Relaxed structures: Sn2HgBi2

Films of Sn2HgBi2 with (100) faces were cut to different thicknesses. Each has the bulk's composition, and bare surfaces. Indices refer to the conventional cell of the ordered crystal (P-1). The in-plane lattice was held at the bulk's, and all atoms relaxed.

Sn2HgBi2 (P-1), relaxed in LDA (SIESTA):
{"group": "P-1", "cell": {"a": 4.592, "b": 5.272, "c": 6.542, "alpha": 66.41, "beta": 73.56, "gamma": 89.94}, "sites": [["Bi", "2i", 0.3886, 0.8099, 0.3802], ["Hg", "1a", 0, 0, 0], ["Sn", "2i", 0.1815, 0.4111, 0.1772]]}

The (100) surface of Sn2HgBi2 (P-1), 4.4 Å film, relaxed in PBEsol (our DFT code):
5
Lattice="6.5865 -0.0013 0 -2.128 4.8726 0 0 0 16.41" pbc="T T F"
Bi 0.659 0.306 6.312
Sn -0.765 2.585 7.977
Hg 3.166 4.317 8.205
Sn 2.638 1.177 8.433
Bi 1.214 3.456 10.098

The (100) surface of Sn2HgBi2 (P-1), 4.4 Å film, relaxed in LDA (SIESTA):
5
Lattice="6.543 0.0035 0 -2.1104 4.8302 0 0 0 16.41" pbc="T T F"
Bi 0.643 0.3 6.309
Sn -0.795 2.547 8.01
Hg 3.148 4.283 8.205
Sn 2.659 1.185 8.4
Bi 1.221 3.432 10.101

The (100) surface of Sn2HgBi2 (P-1), 8.8 Å film, relaxed in LDA (SIESTA):
10
Lattice="6.543 0.0035 0 -2.1104 4.8302 0 0 0 20.8119" pbc="T T F"
Bi 0.593 0.313 6.428
Hg 2.6 4.07 7.744
Sn 5.44 2.452 7.99
Sn 2.561 1.164 8.559
Bi 0.873 3.293 10.217
Bi 4.139 4.722 10.595
Sn 4.561 2.021 12.253
Sn 1.682 0.733 12.822
Hg 2.412 3.945 13.068
Bi -0.014 2.868 14.384

The (100) surface of Sn2HgBi2 (P-1), 13.2 Å film, relaxed in PBEsol (our DFT code):
15
Lattice="6.5865 -0.0013 0 -2.128 4.8726 0 0 0 25.2139" pbc="T T F"
Bi 1.147 0.563 6.424
Sn -1.065 2.498 7.352
Hg 3.235 4.38 8.342
Sn 2.958 1.341 8.674
Bi 0.444 3.145 9.891
Bi 0.202 0.139 11.093
Sn 4.032 1.828 11.6
Hg 1.873 3.762 12.607
Sn 1.843 0.824 13.614
Bi -0.914 2.515 14.121
Bi 3.302 4.379 15.323
Sn 2.916 1.31 16.54
Hg 0.511 3.145 16.872
Sn 0.353 0.155 17.862
Bi 4.727 2.088 18.79

The (100) surface of Sn2HgBi2 (P-1), 13.2 Å film, relaxed in LDA (SIESTA):
15
Lattice="6.543 0.0035 0 -2.1104 4.8302 0 0 0 25.2139" pbc="T T F"
Bi 1.116 0.542 6.464
Sn -1.053 2.471 7.418
Hg 3.232 4.349 8.421
Sn 2.958 1.339 8.691
Bi 0.498 3.142 9.922
Bi 0.176 0.124 11.09
Sn 3.993 1.809 11.617
Hg 1.864 3.732 12.607
Sn 1.844 0.825 13.596
Bi -0.881 2.507 14.124
Bi 3.229 4.322 15.291
Sn 2.88 1.295 16.523
Hg 0.495 3.115 16.793
Sn 0.347 0.159 17.796
Bi 4.722 2.092 18.75

The (100) surface of Sn2HgBi2 (P-1), 17.6 Å film, relaxed in PBEsol (our DFT code):
20
Lattice="6.5865 -0.0013 0 -2.128 4.8726 0 0 0 29.6159" pbc="T T F"
Bi 0.688 0.324 6.349
Sn 5.447 2.429 7.697
Hg 2.959 4.239 8.279
Sn 2.585 1.17 8.568
Bi 0.57 3.196 10.079
Bi 6.543 0.024 10.977
Sn 3.959 1.789 11.514
Hg 1.993 3.81 12.894
Sn 1.717 0.771 13.428
Bi -0.949 2.517 14.063
Bi 3.403 4.453 15.553
Sn 2.865 1.327 16.188
Hg 0.461 3.16 16.722
Sn 0.623 0.309 18.101
Bi 4.626 2.072 18.639
Bi 1.884 3.774 19.537
Sn 1.997 0.927 21.048
Hg -0.505 2.731 21.337
Sn 3.594 4.54 21.919
Bi 3.894 1.774 23.267

The (100) surface of Sn2HgBi2 (P-1), 17.6 Å film, relaxed in LDA (SIESTA):
20
Lattice="6.543 0.0035 0 -2.1104 4.8302 0 0 0 29.6159" pbc="T T F"
Bi 0.772 0.368 6.42
Sn 5.44 2.429 7.699
Hg 3.03 4.249 8.372
Sn 2.698 1.224 8.625
Bi 0.607 3.19 10.077
Bi -0.004 0.042 11.004
Sn 4.007 1.81 11.618
Hg 1.952 3.77 12.813
Sn 1.751 0.792 13.429
Bi -0.858 2.533 14.158
Bi 3.301 4.38 15.458
Sn 2.802 1.291 16.187
Hg 0.491 3.144 16.802
Sn 0.547 0.273 17.998
Bi 4.557 2.041 18.612
Bi 1.836 3.724 19.539
Sn 1.855 0.859 20.991
Hg -0.587 2.664 21.244
Sn 3.546 4.488 21.917
Bi 3.781 1.715 23.196
